Relaxed structures: Hf3SnO8

In Hf3SnO8, every O atom was replaced by S or Se. Each began in the structure of Hf3SnO8, and the atoms and the lattice relaxed within its symmetry.

Hf3SnO8 (P2), relaxed in PBEsol+D3(BJ)-ATM (our DFT code):
{"group": "P2", "cell": {"a": 4.89, "b": 5.659, "c": 5.168, "beta": 90.62}, "sites": [["Hf", "1a", 0, 0.8134, 0], ["Hf", "1b", 0, 0.1826, 0.5], ["Hf", "1c", 0.5, 0.3123, 0], ["O", "2e", 0.2211, 0.1024, 0.827], ["O", "2e", 0.2325, 0.9013, 0.3257], ["O", "2e", 0.2709, 0.4009, 0.32], ["O", "2e", 0.2734, 0.6031, 0.8226], ["Sn", "1d", 0.5, 0.6764, 0.5]]}

Hf3SnO8 (P2), relaxed in SOGGA11 (VASP):
{"group": "P2", "cell": {"a": 4.911, "b": 5.771, "c": 5.248, "beta": 90.53}, "sites": [["Hf", "1a", 0, 0.8297, 0], ["Hf", "1b", 0, 0.1668, 0.5], ["Hf", "1c", 0.5, 0.3296, 0], ["O", "2e", 0.2192, 0.1116, 0.833], ["O", "2e", 0.2277, 0.8904, 0.3322], ["O", "2e", 0.2741, 0.39, 0.3274], ["O", "2e", 0.2773, 0.6133, 0.8286], ["Sn", "1d", 0.5, 0.6633, 0.5]]}

Hf3SnS8 (P2), relaxed in PBEsol+D3(BJ)-ATM (our DFT code):
{"group": "P2", "cell": {"a": 5.624, "b": 7.129, "c": 6.275, "beta": 90.62}, "sites": [["Hf", "1a", 0, 0.8749, 0], ["Hf", "1b", 0, 0.1304, 0.5], ["Hf", "1d", 0.5, 0.6347, 0.5], ["S", "2e", 0.2439, 0.3898, 0.6665], ["S", "2e", 0.2449, 0.6149, 0.1772], ["S", "2e", 0.2516, 0.8865, 0.6781], ["S", "2e", 0.2588, 0.1059, 0.1823], ["Sn", "1c", 0.5, 0.366, 0]]}

Hf3SnS8 (P2), relaxed in SOGGA11 (VASP):
{"group": "P2", "cell": {"a": 5.921, "b": 7.194, "c": 6.364, "beta": 90.44}, "sites": [["Hf", "1a", 0, 0.8734, 0], ["Hf", "1b", 0, 0.1326, 0.5], ["Hf", "1d", 0.5, 0.6352, 0.5], ["S", "2e", 0.234, 0.8788, 0.6725], ["S", "2e", 0.2423, 0.1138, 0.1767], ["S", "2e", 0.2594, 0.6208, 0.1748], ["S", "2e", 0.2609, 0.3822, 0.6653], ["Sn", "1c", 0.5, 0.3677, 0]]}

Hf3SnSe8 (P2), relaxed in PBEsol (VASP):
{"group": "P2", "cell": {"a": 5.929, "b": 7.562, "c": 6.605, "beta": 90.58}, "sites": [["Hf", "1a", 0, 0.8844, 0], ["Hf", "1b", 0, 0.1217, 0.5], ["Hf", "1d", 0.5, 0.6252, 0.5], ["Se", "2e", 0.2368, 0.3888, 0.6629], ["Se", "2e", 0.2417, 0.623, 0.1809], ["Se", "2e", 0.2521, 0.8811, 0.6779], ["Se", "2e", 0.2632, 0.1039, 0.186], ["Sn", "1c", 0.5, 0.375, 0]]}

Hf3SnSe8 (P2), relaxed in PBEsol+D3(BJ)-ATM (our DFT code):
{"group": "P2", "cell": {"a": 5.847, "b": 7.498, "c": 6.548, "beta": 90.54}, "sites": [["Hf", "1a", 0, 0.8858, 0], ["Hf", "1b", 0, 0.1204, 0.5], ["Hf", "1d", 0.5, 0.6241, 0.5], ["Se", "2e", 0.2317, 0.3898, 0.6649], ["Se", "2e", 0.2361, 0.6211, 0.1812], ["Se", "2e", 0.2587, 0.8826, 0.6797], ["Se", "2e", 0.2695, 0.1034, 0.1872], ["Sn", "1c", 0.5, 0.3759, 0]]}
